Relaxed structures: AgSn2

In AgSn2, one Sn atom in 18 was replaced by Ga or Pb. All runs used one cell of 27 atoms, in which the atoms and the lattice relaxed.

AgSn2 (I4/mmm), relaxed in r2SCAN:
{"group": "I4/mmm", "cell": {"a": 3.191, "c": 14.08}, "sites": [["Ag", "2a", 0, 0, 0], ["Sn", "4e", 0, 0, 0.3543]]}

AgSn2 (I4/mmm), relaxed in HSE06:
{"group": "I4/mmm", "cell": {"a": 3.249, "c": 13.472}, "sites": [["Ag", "2a", 0, 0, 0], ["Sn", "4e", 0, 0, 0.3501]]}

Ga substituting for Sn in AgSn2 (I4/mmm), 1 in 18, relaxed in r2SCAN:
{"group": "I4mm", "cell": {"a": 9.477, "c": 14.145}, "sites": [["Ag", "2a", 0, 0, 0.6671], ["Ag", "8c", 0.166, 0.166, 0.1671], ["Ag", "8d", 0, 0.3356, 0.6639], ["Ga", "2a", 0, 0, 0.0365], ["Sn", "2a", 0, 0, 0.315], ["Sn", "8c", 0.1659, 0.1659, 0.8157], ["Sn", "8c", 0.1669, 0.1669, 0.5196], ["Sn", "8d", 0, 0.3224, 0.0168], ["Sn", "8d", 0, 0.3345, 0.3123]]}

Ga substituting for Sn in AgSn2 (I4/mmm), 1 in 18, relaxed in PBEsol (doubtful: it relaxed to a cell whose proportions differ from the given one's by over 8%):
{"group": "I4mm", "cell": {"a": 9.613, "c": 13.191}, "sites": [["Ag", "2a", 0, 0, 0.6667], ["Ag", "8c", 0.1621, 0.1621, 0.1656], ["Ag", "8d", 0, 0.3344, 0.6656], ["Ga", "2a", 0, 0, 0.0191], ["Sn", "2a", 0, 0, 0.3197], ["Sn", "8c", 0.166, 0.166, 0.8174], ["Sn", "8c", 0.1674, 0.1674, 0.5181], ["Sn", "8d", 0, 0.3273, 0.0167], ["Sn", "8d", 0, 0.3332, 0.3152]]}

Ga substituting for Sn in AgSn2 (I4/mmm), 1 in 18, relaxed in HSE06:
{"group": "I4mm", "cell": {"a": 9.662, "c": 13.538}, "sites": [["Ag", "2a", 0, 0, 0.6665], ["Ag", "8c", 0.1626, 0.1626, 0.165], ["Ag", "8d", 0, 0.3318, 0.6668], ["Ga", "2a", 0, 0, 0.0125], ["Sn", "2a", 0, 0, 0.3188], ["Sn", "8c", 0.1657, 0.1657, 0.8197], ["Sn", "8c", 0.1675, 0.1675, 0.516], ["Sn", "8d", 0, 0.33, 0.0173], ["Sn", "8d", 0, 0.3329, 0.3158]]}

Pb substituting for Sn in AgSn2 (I4/mmm), 1 in 18, relaxed in r2SCAN:
{"group": "I4mm", "cell": {"a": 9.58, "c": 14.135}, "sites": [["Ag", "2a", 0, 0, 0.6633], ["Ag", "8c", 0.1659, 0.1659, 0.1664], ["Ag", "8d", 0, 0.3315, 0.669], ["Pb", "2a", 0, 0, 0.0016], ["Sn", "2a", 0, 0, 0.3089], ["Sn", "8c", 0.1668, 0.1668, 0.8097], ["Sn", "8c", 0.1673, 0.1673, 0.5196], ["Sn", "8d", 0, 0.3325, 0.3159], ["Sn", "8d", 0, 0.338, 0.0259]]}

Pb substituting for Sn in AgSn2 (I4/mmm), 1 in 18, relaxed in PBEsol (doubtful: it relaxed to a cell whose proportions differ from the given one's by over 8%):
{"group": "I4mm", "cell": {"a": 9.703, "c": 13.18}, "sites": [["Ag", "2a", 0, 0, 0.6649], ["Ag", "8c", 0.1702, 0.1702, 0.167], ["Ag", "8d", 0, 0.3317, 0.668], ["Pb", "2a", 0, 0, 0.0122], ["Sn", "2a", 0, 0, 0.3092], ["Sn", "8c", 0.1662, 0.1662, 0.5163], ["Sn", "8c", 0.1666, 0.1666, 0.8147], ["Sn", "8d", 0, 0.333, 0.317], ["Sn", "8d", 0, 0.3365, 0.0204]]}

Pb substituting for Sn in AgSn2 (I4/mmm), 1 in 18, relaxed in HSE06:
{"group": "I4mm", "cell": {"a": 9.763, "c": 13.498}, "sites": [["Ag", "2a", 0, 0, 0.6637], ["Ag", "8c", 0.1694, 0.1694, 0.1667], ["Ag", "8d", 0, 0.3324, 0.6686], ["Pb", "2a", 0, 0, 0.0087], ["Sn", "2a", 0, 0, 0.3104], ["Sn", "8c", 0.1665, 0.1665, 0.815], ["Sn", "8c", 0.1668, 0.1668, 0.5152], ["Sn", "8d", 0, 0.3322, 0.3193], ["Sn", "8d", 0, 0.3376, 0.0195]]}
